Relaxed structures: SnPBr

Hydrostatic pressure was applied to SnPBr. The atoms and the lattice relaxed at each pressure.

SnPBr (P3m1), at 0.5 GPa, relaxed in r2SCAN+rVV10 (our DFT code):
{"group": "P3m1", "cell": {"a": 3.866, "c": 6.11}, "sites": [["Br", "1b", "1/3", "2/3", 0.7176], ["P", "1a", 0, 0, 0.2365], ["Sn", "1c", "2/3", "1/3", 0.0459]]}

SnPBr (P3m1), at 0.5 GPa, relaxed in rVV10 (VASP):
{"group": "P3m1", "cell": {"a": 3.966, "c": 5.97}, "sites": [["Br", "1b", "1/3", "2/3", 0.7029], ["P", "1a", 0, 0, 0.2464], ["Sn", "1c", "2/3", "1/3", 0.0507]]}

SnPBr (P3m1), at 1 GPa, relaxed in r2SCAN+rVV10 (our DFT code):
{"group": "P3m1", "cell": {"a": 3.857, "c": 6.039}, "sites": [["Br", "1b", "1/3", "2/3", 0.7145], ["P", "1a", 0, 0, 0.2393], ["Sn", "1c", "2/3", "1/3", 0.0463]]}

SnPBr (P3m1), at 1 GPa, relaxed in rVV10 (VASP):
{"group": "P3m1", "cell": {"a": 3.956, "c": 5.916}, "sites": [["Br", "1b", "1/3", "2/3", 0.7006], ["P", "1a", 0, 0, 0.2485], ["Sn", "1c", "2/3", "1/3", 0.0509]]}

SnPBr (P3m1), at 2 GPa, relaxed in r2SCAN+rVV10 (our DFT code):
{"group": "P3m1", "cell": {"a": 3.84, "c": 5.928}, "sites": [["Br", "1b", "1/3", "2/3", 0.7098], ["P", "1a", 0, 0, 0.2436], ["Sn", "1c", "2/3", "1/3", 0.0466]]}

SnPBr (P3m1), at 2 GPa, relaxed in rVV10 (VASP):
{"group": "P3m1", "cell": {"a": 3.937, "c": 5.828}, "sites": [["Br", "1b", "1/3", "2/3", 0.697], ["P", "1a", 0, 0, 0.252], ["Sn", "1c", "2/3", "1/3", 0.0511]]}
